Relaxed structures: Pd3Fe

Biaxial strain was applied to Pd3Fe in the (001) plane. Positive strain is tensile. The atoms and the rest of the lattice relaxed, so that the only stress is the imposed one.

Pd3Fe (Pm-3m), -1.2% biaxial strain in the (001) plane, spin-polarized, relaxed in PBEsol (VASP):
{"group": "P4/mmm", "cell": {"a": 3.779, "c": 3.884}, "sites": [["Fe", "1a", 0, 0, 0], ["Pd", "1c", 0.5, 0.5, 0], ["Pd", "2e", 0, 0.5, 0.5]]}

Pd3Fe (Pm-3m), +1.2% biaxial strain in the (001) plane, spin-polarized, relaxed in PBEsol (VASP):
{"group": "P4/mmm", "cell": {"a": 3.871, "c": 3.767}, "sites": [["Fe", "1a", 0, 0, 0], ["Pd", "1c", 0.5, 0.5, 0], ["Pd", "2e", 0, 0.5, 0.5]]}

Pd3Fe (Pm-3m), +2.4% biaxial strain in the (001) plane, spin-polarized, relaxed in PBEsol (VASP):
{"group": "P4/mmm", "cell": {"a": 3.917, "c": 3.708}, "sites": [["Fe", "1a", 0, 0, 0], ["Pd", "1c", 0.5, 0.5, 0], ["Pd", "2e", 0, 0.5, 0.5]]}

Pd3Fe (Pm-3m), +2.4% biaxial strain in the (001) plane, other dimensions held, spin-polarized, relaxed in PBEsol (VASP):
{"group": "P4/mmm", "cell": {"a": 3.917, "c": 3.825}, "sites": [["Fe", "1a", 0, 0, 0], ["Pd", "1c", 0.5, 0.5, 0], ["Pd", "2e", 0, 0.5, 0.5]]}
